Relaxed structures: LiZnCl3

In LiZnCl3, every Zn atom was replaced by Ca, Cu or Cd. Each began in the structure of LiZnCl3, and the atoms and the lattice relaxed within its symmetry.

LiZnCl3 (Cmc21), relaxed in r2SCAN+D3(BJ) (VASP):
{"group": "Cmc2_1", "cell": {"a": 3.658, "b": 19.032, "c": 6.077}, "sites": [["Cl", "4a", 0, 0.0577, 0.1796], ["Cl", "4a", 0, 0.2816, 0.7132], ["Cl", "4a", 0, 0.3858, 0.1683], ["Li", "4a", 0, 0.1771, 0.4804], ["Zn", "4a", 0, 0.3869, 0.5318]]}

LiZnCl3 (Cmc21), relaxed in rev-vdW-DF2 (VASP):
{"group": "Cmc2_1", "cell": {"a": 3.685, "b": 19.158, "c": 6.125}, "sites": [["Cl", "4a", 0, 0.056, 0.3219], ["Cl", "4a", 0, 0.2827, 0.7871], ["Cl", "4a", 0, 0.3863, 0.3329], ["Li", "4a", 0, 0.1774, 0.0158], ["Zn", "4a", 0, 0.3882, 0.9691]]}

LiCaCl3 (Cmc21), relaxed in rev-vdW-DF2 (VASP):
{"group": "Cmc2_1", "cell": {"a": 4.811, "b": 14.532, "c": 6.342}, "sites": [["Ca", "4a", 0, 0.3643, 0.0114], ["Cl", "4a", 0, 0.0905, 0.317], ["Cl", "4a", 0, 0.2176, 0.7409], ["Cl", "4a", 0, 0.4393, 0.4108], ["Li", "4a", 0, 0.0768, 0.9465]]}

LiCuCl3 (Cmc21), spin-polarized, relaxed in rev-vdW-DF2 (VASP):
{"group": "Cmc2_1", "cell": {"a": 3.959, "b": 17.077, "c": 5.922}, "sites": [["Cl", "4a", 0, 0.0856, 0.1304], ["Cl", "4a", 0, 0.2631, 0.77], ["Cl", "4a", 0, 0.413, 0.1656], ["Cu", "4a", 0, 0.3584, 0.5064], ["Li", "4a", 0, 0.1519, 0.501]]}

LiCdCl3 (Cmc21), relaxed in rev-vdW-DF2 (VASP):
{"group": "Cmc2_1", "cell": {"a": 4.027, "b": 18.368, "c": 6.335}, "sites": [["Cd", "4a", 0, 0.3385, 0.0351], ["Cl", "4a", 0, 0.1058, 0.3308], ["Cl", "4a", 0, 0.2237, 0.7801], ["Cl", "4a", 0, 0.4381, 0.3174], ["Li", "4a", 0, 0.1014, 0.9633]]}

LiCdCl3 (Cmc21), held on the lattice of LiZnCl3, relaxed in r2SCAN+D3(BJ) (VASP):
{"group": "Cmc2_1", "cell": {"a": 3.658, "b": 19.031, "c": 6.075}, "sites": [["Cd", "4a", 0, 0.3969, 0.9728], ["Cl", "4a", 0, 0.0435, 0.2753], ["Cl", "4a", 0, 0.2789, 0.7861], ["Cl", "4a", 0, 0.3841, 0.3627], ["Li", "4a", 0, 0.1809, 0.0297]]}

LiCdCl3 (Cmc21), held on the lattice of LiZnCl3, relaxed in rev-vdW-DF2 (VASP):
{"group": "Cmc2_1", "cell": {"a": 3.685, "b": 19.157, "c": 6.125}, "sites": [["Cd", "4a", 0, 0.3953, 0.9746], ["Cl", "4a", 0, 0.0443, 0.2805], ["Cl", "4a", 0, 0.2785, 0.782], ["Cl", "4a", 0, 0.3856, 0.3644], ["Li", "4a", 0, 0.1812, 0.0252]]}
